Zr2InAl (P4/mmm)

The starting structure is a calculated one from the Alexandria database (agm003191196).

We optimised the atoms and lattice with plane-wave r2SCAN in our DFT code, keeping the symmetry. For comparison we relaxed it with the hybrid HSE06 (our DFT code).

Computing times, on virtual CPUs of a shared AMD EPYC server
Method | k-points | One run
r2SCAN (our DFT code) | 12×12×4 | 26 s on 1 CPU
r2SCAN+SOC (our DFT code) | 12×12×4 | 45 s on 1 CPU
HSE06 (our DFT code) | 10×10×3 | 37 s on 2 CPUs
One run is the wall time to compute the 4-atom cell from scratch, at fixed geometry with those k-points, plus any analysis of its bands, orbitals and charges, which differs between methods.

The plasma energy is the unscreened one, from the bands' slopes on the Fermi surface, which was sampled on a fine grid of its own, and not on the k-mesh. It is not the plasmon's energy, which is shifted by transitions between bands. Among metals that have been measured, Drude fits to optical data mostly come within 10% of such values for simple and noble metals. They are up to about 40% lower for transition metals and their compounds, and lower still for strongly correlated ones. The mean over directions is a root mean square, and can be far from the value in any one direction: here the values in the basal plane and along c differ by a factor of up to 1.9. The resistivity is only the part that phonons cause in a perfect, ordered crystal, by the Boltzmann equation with harmonic phonons and no thermal expansion. In tests, half of 74 compounds measured 1.1 to 2 times r2SCAN's value, or 1.2 to 2.1 times PBEsol's, in part from their defects. A quarter measured more, carbides often several times as much, and a few about a third less than was computed. The mean over directions is the inverse of the mean conductivity, and is near a polycrystal's value. HSE06 tends to make a metal's bands too wide and its moments too large, so a GGA is often nearer to measurement.

The crystal is tetragonal (P4/mmm). Its primitive cell in extended XYZ format, in Å:
4
Lattice="3.0747 0 0 0 3.0747 0 0 0 8.7015" pbc="T T T"
Al 1.537 1.537 4.351
Zr 0 0 2.335
Zr 0 0 6.366
In 1.537 1.537 0

Property | Method and value
Formation energy (eV/atom) | r2SCAN gives −0.476, HSE06 gives −0.477
Volume per atom (Å³) | r2SCAN gives 20.57, HSE06 gives 20.47
Resistivity from phonons at 300 K (mean over directions), in μΩ cm | r2SCAN gives 20.7
Drude plasma energy (mean over directions), in eV | r2SCAN gives 4.51

It has no band gap in r2SCAN, and the states at the Fermi level are mainly Zr d. It has none in HSE06 either. BLYP in the program Quantum ESPRESSO disagrees on the formation energy, giving −0.348 eV/atom.

At 0 K, r2SCAN finds no imaginary vibration in a supercell of 128 atoms.